Tetragonal Ca6AgAuAl4 from first principles

This crystal was derived from Ca3AgIn2 (P4/mmm) by replacing 50% of the Ag by Au in an ordered pattern, then replacing In by Al.

Method
The DFT code relaxed the cell in PBEsol, with the DFT code's soft PAW datasets, plane waves to 420 eV, Gaussian smearing of 0.1 eV. A copy was also relaxed with the hybrid HSEsol, the machine-learned potential PET-OMat-S and r2SCAN.

Computing times, on virtual CPUs of a shared Intel Xeon server
Method | k-points | One run
PBEsol | 6×6×6 | 96 s on 1 CPU
r2SCAN | 6×6×6 | 2.7 min on 1 CPU
HSEsol | 6×6×6 | 4.1 min on 8 CPUs
PET-OMat-S | n/a | under 1 s on 1 CPU
One run is the wall time to compute the 12-atom cell from scratch, at fixed geometry with those k-points, plus any analysis of its bands, orbitals and charges, which differs between methods.

A machine-learned potential finds that this structure, once disturbed, distorts and gains at least 30 meV per atom. HSEsol tends to make a metal's bands too wide and its moments too large, so a GGA is often nearer to measurement. HSEsol is HSE06's screened hybrid on PBEsol in place of PBE. The density of states is a broadened average over interpolated bands, and can be 20% or more from the value at the Fermi level itself.

Structure
The crystal is tetragonal, I4/mmm (No. 139), with a = 5.156 Å, c = 21.897 Å. Its sites are Ca 4d (0, 1/2, 1/4), 8g (0, 1/2, 0.0802); Au 2b (0, 0, 1/2); Ag 2a (0, 0, 0); Al 4e (0, 0, 0.3321), 4e (0, 0, 0.1672).

Properties
Method | Formation energy (eV/atom) | Volume per atom (Å³) | Density of states within 0.4 eV of E_F (states/eV per atom) | Highest phonon at Γ (cm⁻¹)
PBEsol | −0.305 | 24.26 | 0.54 | 239
HSEsol | n/a | 24.69 | 0.45 | n/a
PET-OMat-S | −0.312 | 25.40 | n/a | 219
r2SCAN | −0.317 | 25.11 | 0.51 | 236

It has no band gap in PBEsol. It has none in HSEsol either.

Stability
At 0 K, PBEsol finds a vibration that is very soft or unstable.